Monoclinic Al2SbBi from first principles

The starting structure is that of AlSb (F-43m), with 1/2 of the Sb replaced by Bi in one ordered arrangement.

Method
PBEsol: plane-wave DFT (VASP), gave the structure
PBE0@PBE: hybrid DFT (GPAW), at the PBEsol geometry
PET-OMat-S: machine-learned potential, relaxed for itself

Computing times, on virtual CPUs of a shared server
Method | k-points | One run
PBEsol (VASP) | 4×6×3 | not given
SCAN (VASP) | 4×6×3 | not given
PBE0@PBE (GPAW) | 2×3×2 | 1.9 min on 4 CPUs
PET-OMat-S | n/a | under 1 s on 1 CPU
One run is the wall time to compute the 12-atom cell from scratch, at fixed geometry with those k-points, plus any analysis of its bands, orbitals and charges, which differs between methods.

Spin-orbit coupling is left out of the properties listed below, though the crystal holds Bi.

Structure
The crystal is monoclinic, Pm (No. 6), with a = 7.654 Å, b = 4.429 Å, c = 10.832 Å, β = 90.1°. Its sites are Al 1a (0.005, 0, 0.0034), 1b (0.495, 1/2, 0.0014), 1a (0.667, 0, 0.3383), 1b (0.834, 1/2, 0.6635), 1b (0.167, 1/2, 0.3332), 1a (0.333, 0, 0.6603); Sb 1b (0.166, 1/2, 0.0855), 1b (0.835, 1/2, 0.4164), 1a (0.332, 0, 0.4136); Bi 1a (0.667, 0, 0.0856), 1a (0.001, 0, 0.7506), 1b (0.499, 1/2, 0.7482).

Stability
At 0 K, PET-OMat-S finds no imaginary vibration in a supercell of 24 atoms.

Properties
Property | Method and value
Band gap (eV) | PBEsol gives 0.44, PBE0@PBE gives 1.73
Formation energy (eV/atom) | PBEsol gives 0.002, PET-OMat-S gives −0.017
Volume per atom (Å³) | PBEsol gives 30.60, PET-OMat-S gives 31.82
Bulk modulus (GPa) | PET-OMat-S gives 44
Harmonic-mean electron mass (m_e) | PBEsol gives 0.029
Harmonic-mean hole mass (m_e) | PBEsol gives 0.07

In PBEsol the gap is direct; the valence edge is mainly Bi p and Sb p; the conduction edge is mainly Al s and Bi s.